Relaxed structures: TaNbCN

Biaxial strain was applied to TaNbCN in the (010) plane. Positive strain is tensile. Indices refer to the conventional cell of the ordered crystal (Pmm2). The atoms and the rest of the lattice relaxed, so that the only stress is the imposed one.

TaNbCN (Pmm2), relaxed in PBEsol (our DFT code):
{"group": "Pmm2", "cell": {"a": 2.852, "b": 2.976, "c": 5.16}, "sites": [["C", "1b", 0, 0.5, 0.8279], ["N", "1a", 0, 0, 0.3388], ["Nb", "1c", 0.5, 0, 0.998], ["Ta", "1d", 0.5, 0.5, 0.5019]]}

TaNbCN (Pmm2), relaxed in PBE (VASP):
{"group": "Pmm2", "cell": {"a": 2.883, "b": 3.011, "c": 5.226}, "sites": [["C", "1b", 0, 0.5, 0.8259], ["N", "1a", 0, 0, 0.3413], ["Nb", "1c", 0.5, 0, 0.9967], ["Ta", "1d", 0.5, 0.5, 0.5027]]}

TaNbCN (Pmm2), -1.2% biaxial strain in the (010) plane, relaxed in PBEsol (our DFT code):
{"group": "Pmm2", "cell": {"a": 2.817, "b": 2.997, "c": 5.098}, "sites": [["C", "1b", 0, 0.5, 0.829], ["N", "1a", 0, 0, 0.3389], ["Nb", "1c", 0.5, 0, 0.9978], ["Ta", "1d", 0.5, 0.5, 0.5009]]}

TaNbCN (Pmm2), -1.2% biaxial strain in the (010) plane, relaxed in PBE (VASP):
{"group": "Pmm2", "cell": {"a": 2.848, "b": 3.032, "c": 5.164}, "sites": [["C", "1b", 0, 0.5, 0.827], ["N", "1a", 0, 0, 0.3413], ["Nb", "1c", 0.5, 0, 0.9967], ["Ta", "1d", 0.5, 0.5, 0.5016]]}

TaNbCN (Pmm2), +1.2% biaxial strain in the (010) plane, relaxed in PBEsol (our DFT code):
{"group": "Pmm2", "cell": {"a": 2.886, "b": 2.956, "c": 5.222}, "sites": [["C", "1b", 0, 0.5, 0.8269], ["N", "1a", 0, 0, 0.3389], ["Nb", "1c", 0.5, 0, 0.9979], ["Ta", "1d", 0.5, 0.5, 0.503]]}

TaNbCN (Pmm2), +1.2% biaxial strain in the (010) plane, relaxed in PBE (VASP):
{"group": "Pmm2", "cell": {"a": 2.917, "b": 2.991, "c": 5.289}, "sites": [["C", "1b", 0, 0.5, 0.8249], ["N", "1a", 0, 0, 0.3414], ["Nb", "1c", 0.5, 0, 0.9965], ["Ta", "1d", 0.5, 0.5, 0.5039]]}

TaNbCN (Pmm2), +2.4% biaxial strain in the (010) plane, relaxed in PBEsol (our DFT code):
{"group": "Pmm2", "cell": {"a": 2.92, "b": 2.937, "c": 5.284}, "sites": [["C", "1b", 0, 0.5, 0.8259], ["N", "1a", 0, 0, 0.3391], ["Nb", "1c", 0.5, 0, 0.9976], ["Ta", "1d", 0.5, 0.5, 0.504]]}

TaNbCN (Pmm2), +2.4% biaxial strain in the (010) plane, relaxed in PBE (VASP):
{"group": "Pmm2", "cell": {"a": 2.952, "b": 2.972, "c": 5.352}, "sites": [["C", "1b", 0, 0.5, 0.8239], ["N", "1a", 0, 0, 0.3417], ["Nb", "1c", 0.5, 0, 0.996], ["Ta", "1d", 0.5, 0.5, 0.505]]}

TaNbCN (Pmm2), +2.4% biaxial strain in the (010) plane, relaxed in r2SCAN (our DFT code):
{"group": "Pmm2", "cell": {"a": 2.933, "b": 2.957, "c": 5.321}, "sites": [["C", "1b", 0, 0.5, 0.8252], ["N", "1a", 0, 0, 0.3401], ["Nb", "1c", 0.5, 0, 0.9961], ["Ta", "1d", 0.5, 0.5, 0.5053]]}

TaNbCN (Pmm2), +2.4% biaxial strain in the (010) plane, other dimensions held, relaxed in PBEsol (our DFT code):
{"group": "Pmm2", "cell": {"a": 2.92, "b": 2.976, "c": 5.284}, "sites": [["C", "1b", 0, 0.5, 0.8262], ["N", "1a", 0, 0, 0.3396], ["Nb", "1c", 0.5, 0, 0.9971], ["Ta", "1d", 0.5, 0.5, 0.5037]]}

TaNbCN (Pmm2), +2.4% biaxial strain in the (010) plane, other dimensions held, relaxed in PBE (VASP):
{"group": "Pmm2", "cell": {"a": 2.952, "b": 3.011, "c": 5.352}, "sites": [["C", "1b", 0, 0.5, 0.8242], ["N", "1a", 0, 0, 0.3422], ["Nb", "1c", 0.5, 0, 0.9955], ["Ta", "1d", 0.5, 0.5, 0.5047]]}
